Relaxed structures: AlAs

In AlAs, a fraction x of the As atoms was replaced by N. Every composition used one cell of 8 atoms with 4 of these sites, and the atoms and the lattice relaxed.

Al4As3N (P-43m), relaxed in PBEsol (VASP):
{"group": "P-43m", "cell": {"a": 5.331}, "sites": [["Al", "4e", 0.283, 0.283, 0.283], ["As", "3d", 0, 0, 0.5], ["N", "1b", 0.5, 0.5, 0.5]]}

Al4As3N (P-43m), relaxed in LDA (Quantum ESPRESSO):
{"group": "P-43m", "cell": {"a": 5.29}, "sites": [["Al", "4e", 0.2828, 0.2828, 0.2828], ["As", "3d", 0, 0, 0.5], ["N", "1b", 0.5, 0.5, 0.5]]}

Al2AsN (P-4m2), relaxed in PBEsol (VASP):
{"group": "P-4m2", "cell": {"a": 3.512, "c": 5.057}, "sites": [["Al", "2g", 0, 0.5, 0.3186], ["As", "1a", 0, 0, 0], ["N", "1c", 0.5, 0.5, 0.5]]}

Al2AsN (P-4m2), relaxed in LDA (Quantum ESPRESSO):
{"group": "P-4m2", "cell": {"a": 3.488, "c": 5.015}, "sites": [["Al", "2g", 0, 0.5, 0.318], ["As", "1a", 0, 0, 0], ["N", "1c", 0.5, 0.5, 0.5]]}

Al4AsN3 (P-43m), relaxed in PBEsol (VASP):
{"group": "P-43m", "cell": {"a": 4.706}, "sites": [["Al", "4e", 0.2226, 0.2226, 0.2226], ["As", "1b", 0.5, 0.5, 0.5], ["N", "3d", 0, 0, 0.5]]}

Al4AsN3 (P-43m), relaxed in LDA (Quantum ESPRESSO):
{"group": "P-43m", "cell": {"a": 4.671}, "sites": [["Al", "4e", 0.2228, 0.2228, 0.2228], ["As", "1b", 0.5, 0.5, 0.5], ["N", "3d", 0, 0, 0.5]]}
